Relaxed structures: TiI2O7

One point defect at a time was put into TiI2O7: O vacancy (site 4 of 4); I vacancy; I interstitial. The perfect cell has 40 atoms. Its lattice was held, and the atoms relaxed.

TiI2O7 (Cmc21), relaxed in r2SCAN:
{"group": "Cmc2_1", "cell": {"a": 10.271, "b": 8.199, "c": 7.235}, "sites": [["I", "8b", 0.2447, 0.3107, 0.2362], ["O", "4a", 0, 0.0729, 0.2338], ["O", "8b", 0.1363, 0.1651, 0.5448], ["O", "8b", 0.1373, 0.1682, 0.9283], ["O", "8b", 0.1725, 0.4917, 0.7379], ["Ti", "4a", 0, 0.0062, 0.0044]]}

A neutral O vacancy (site 4 of 4) in TiI2O7 (Cmc21), 40-atom cell, relaxed in r2SCAN:
39
Lattice="0 8.1994 0 5.1357 -4.0997 -7.2353 -5.1357 4.0997 -7.2353" pbc="T T T"
O 0.009 0.582 -12.767
O -1.383 6.794 -11.388
O 1.421 6.795 -11.345
Ti 0.011 8.143 -10.822
O -1.436 1.31 -10.52
O 1.384 1.356 -10.532
O 0.009 7.58 -9.16
O 3.706 0.559 -9.123
I 2.535 1.863 -9.143
O -1.759 3.923 -9.135
I -2.457 5.567 -9.143
I 2.585 5.877 -9.146
O -3.334 7.999 -9.138
I -2.675 9.653 -9.144
O -1.454 1.325 -7.756
O 1.381 1.392 -7.753
O -3.669 5.419 -7.752
O 3.77 -2.691 -7.708
Ti 5.117 -4.029 -7.212
Ti 0.005 0.038 -7.215
O 3.662 2.789 -6.939
O -1.37 6.807 -6.893
O 1.419 6.834 -6.937
O -3.797 10.893 -6.901
O 0.006 0.581 -5.551
O -1.766 4.082 -5.563
O -3.429 8.174 -5.559
I 2.6 -1.595 -5.507
O 3.366 0.011 -5.468
I -2.547 2.482 -5.547
I 2.504 2.509 -5.505
O 1.713 4.105 -5.467
I -2.624 6.585 -5.544
O -1.474 6.848 -4.106
O 1.357 6.782 -4.149
Ti -0.022 8.172 -3.587
O 1.453 1.302 -3.287
O -1.362 1.377 -3.347
O -0.055 7.63 -1.921

A neutral O vacancy (site 4 of 4) in TiI2O7 (Cmc21), 40-atom cell, relaxed in PBEsol:
39
Lattice="0 7.9065 0 5.1249 -3.9532 -7.146 -5.1249 3.9532 -7.146" pbc="T T T"
O 0.01 0.578 -12.592
O -1.398 6.521 -11.218
O 1.392 6.487 -11.174
Ti 0.004 7.88 -10.732
O -1.402 1.349 -10.405
O 1.41 1.332 -10.408
O 3.749 0.465 -9.015
I 2.631 1.824 -9.024
O -1.702 3.901 -9.019
I -2.451 5.546 -9.026
I 2.468 5.702 -9.028
O -0.011 7.276 -9.03
O -3.384 7.839 -9.021
I -2.669 9.492 -9.026
O 3.712 -2.607 -7.606
O -1.412 1.358 -7.638
O 1.412 1.35 -7.639
O -3.7 5.305 -7.636
Ti 5.102 -3.893 -7.175
Ti 0.002 0.027 -7.175
O 3.689 2.604 -6.864
O 1.386 6.506 -6.873
O -1.39 6.53 -6.827
O -3.766 10.465 -6.833
O 0.014 0.577 -5.465
I -2.509 2.294 -5.458
I -2.654 6.252 -5.455
I 2.619 -1.654 -5.449
O 3.385 -0.023 -5.444
I 2.47 2.304 -5.45
O -1.74 3.924 -5.448
O 1.68 3.926 -5.446
O -3.445 7.872 -5.443
O 1.369 6.502 -4.068
O -1.439 6.538 -4.036
Ti -0.024 7.908 -3.584
O -1.407 1.333 -3.3
O 1.416 1.341 -3.261
O -0.026 7.323 -1.881

A neutral I vacancy in TiI2O7 (Cmc21), 40-atom cell, spin-polarized, relaxed in r2SCAN:
39
Lattice="0 8.1994 0 5.1357 -4.0997 -7.2353 -5.1357 4.0997 -7.2353" pbc="T T T"
Ti -0.039 0.079 -14.414
O -0.116 0.563 -12.759
O 1.288 6.778 -11.351
O -1.502 6.883 -11.345
Ti -0.048 8.168 -10.802
O 1.361 1.317 -10.564
O -1.415 1.416 -10.5
I 2.571 1.594 -9.218
O -3.452 8.229 -9.159
O 3.341 -0.007 -9.105
O -1.781 4.137 -9.137
O 1.708 4.082 -9.117
I -2.57 5.73 -9.052
I 2.47 5.691 -9.139
O -0.093 7.635 -9.111
I -2.663 9.824 -9.149
O 3.708 -2.675 -7.782
O 1.364 1.477 -7.802
O -1.507 1.376 -7.71
O -3.779 5.47 -7.716
Ti 0.034 0.168 -7.206
O 3.658 2.796 -6.934
O 1.434 6.97 -6.908
O -3.836 10.929 -6.92
O -1.339 6.891 -6.691
O -0.007 0.734 -5.551
I 2.665 -1.424 -5.531
O 3.372 0.213 -5.518
I -2.656 2.359 -5.516
I 2.45 2.676 -5.53
O -1.657 3.797 -5.49
O 1.791 4.332 -5.527
O -2.029 6.725 -5.534
O -1.349 6.864 -4.405
O 1.448 6.943 -4.145
Ti 0.049 0.083 -3.604
O -1.501 1.344 -3.345
O 1.352 1.459 -3.24
O -0.074 7.631 -1.997

A neutral I vacancy in TiI2O7 (Cmc21), 40-atom cell, spin-polarized, relaxed in PBEsol:
39
Lattice="0 7.9065 0 5.1249 -3.9532 -7.146 -5.1249 3.9532 -7.146" pbc="T T T"
O -0.162 0.555 -12.59
O 1.323 6.537 -11.192
O -1.456 6.556 -11.171
Ti -0.034 7.906 -10.719
O -1.431 1.41 -10.393
O 1.327 1.354 -10.414
I 2.589 1.652 -9.098
O 3.355 0.022 -9.013
O -1.77 3.986 -9.015
O 1.671 3.962 -9.024
I 2.432 5.597 -9.029
O -0.103 7.346 -8.979
O -3.465 7.931 -9.023
I -2.695 9.562 -9.026
I -2.545 5.613 -8.95
O 3.683 -2.537 -7.653
O 1.368 1.468 -7.657
O -1.493 1.374 -7.593
O -3.8 5.332 -7.633
Ti 0.048 0.15 -7.164
Ti 5.094 -3.886 -7.14
O 3.685 2.613 -6.877
O 1.398 6.641 -6.835
O -3.8 10.518 -6.846
O -1.368 6.616 -6.6
I 2.664 -1.538 -5.457
O -0.023 0.726 -5.466
I 2.463 2.423 -5.456
O 1.753 4.083 -5.451
O -2.069 6.496 -5.454
O 3.406 0.107 -5.449
I -2.561 2.236 -5.448
O -1.589 3.699 -5.436
O -1.369 6.601 -4.317
O 1.409 6.621 -4.071
Ti 0.049 0.086 -3.597
O -1.484 1.361 -3.313
O 1.355 1.448 -3.246
O -0.087 7.346 -1.946

A neutral I interstitial in TiI2O7 (Cmc21), 40-atom cell, spin-polarized, relaxed in r2SCAN (doubtful: the cells may differ in a second way, such as a distortion that only some of them made, so their differences needn't come from the stated change):
41
Lattice="0 8.1994 0 5.1357 -4.0997 -7.2353 -5.1357 4.0997 -7.2353" pbc="T T T"
O -0.006 0.574 -12.764
O -1.44 6.845 -11.37
O 1.38 6.795 -11.385
Ti 0.01 0.001 -10.968
O 1.509 1.269 -10.572
O -1.471 1.364 -10.544
O 3.443 -0.112 -9.162
I 2.7 1.573 -9.162
O -2.148 3.578 -9.162
I 0.046 3.94 -9.162
O 2.157 4.076 -9.162
I 2.671 5.945 -9.162
I -2.708 6.093 -9.162
O -0.029 7.666 -9.162
O -3.329 7.785 -9.162
I -2.617 9.985 -9.162
O 1.509 1.269 -7.751
O -1.471 1.364 -7.78
O 3.79 -2.593 -7.725
O -3.754 5.541 -7.747
Ti 0.01 0.001 -7.356
O -1.44 6.845 -6.954
O 3.728 2.757 -6.942
O 1.38 6.795 -6.938
O -3.76 10.927 -6.947
O -0.006 0.574 -5.56
I -2.543 2.496 -5.551
I 2.512 2.511 -5.556
O -1.767 4.097 -5.554
O 1.714 4.102 -5.564
I 2.592 -1.604 -5.537
O 3.369 -0.002 -5.534
I -2.623 6.611 -5.532
O -3.422 8.202 -5.524
O 1.376 6.828 -4.141
O -1.408 6.857 -4.147
Ti -0.007 0.039 -3.742
O -1.346 1.507 -3.363
O 1.382 1.441 -3.341
O -0.022 7.714 -1.926
Ti -0.007 0.039 -0.111

A neutral I interstitial in TiI2O7 (Cmc21), 40-atom cell, spin-polarized, relaxed in PBEsol (doubtful: the cells may differ in a second way, such as a distortion that only some of them made, so their differences needn't come from the stated change):
41
Lattice="0 7.9065 0 5.1249 -3.9532 -7.146 -5.1249 3.9532 -7.146" pbc="T T T"
O -0.011 0.61 -12.608
O 1.383 6.524 -11.225
O -1.432 6.565 -11.211
Ti 0.015 0.012 -10.83
O 1.498 1.286 -10.453
O -1.468 1.363 -10.426
O 3.46 -0.108 -9.049
I 2.75 1.633 -9.049
O -2.154 3.584 -9.049
I 0.019 3.832 -9.049
O 2.135 3.878 -9.049
I 2.62 5.807 -9.049
I -2.642 5.883 -9.049
O -0.031 7.365 -9.049
O -3.332 7.599 -9.049
I -2.681 9.654 -9.049
O -1.468 1.363 -7.671
O 3.769 -2.486 -7.612
O 1.498 1.286 -7.644
O -3.756 5.383 -7.632
Ti 0.015 0.012 -7.267
O 3.737 2.595 -6.868
O 1.383 6.524 -6.872
O -1.432 6.565 -6.886
O -3.755 10.491 -6.872
I 2.627 -1.641 -5.469
O 3.401 -0.014 -5.455
O -0.011 0.61 -5.489
I -2.497 2.312 -5.482
I 2.476 2.319 -5.485
O -1.724 3.94 -5.496
O 1.689 3.941 -5.514
I -2.649 6.273 -5.466
O -3.436 7.895 -5.437
O -1.388 6.548 -4.083
O 1.37 6.538 -4.079
Ti -0.011 0.03 -3.701
O 1.369 1.43 -3.319
O -1.356 1.467 -3.339
O -0.018 7.38 -1.903
Ti -0.011 0.03 -0.105
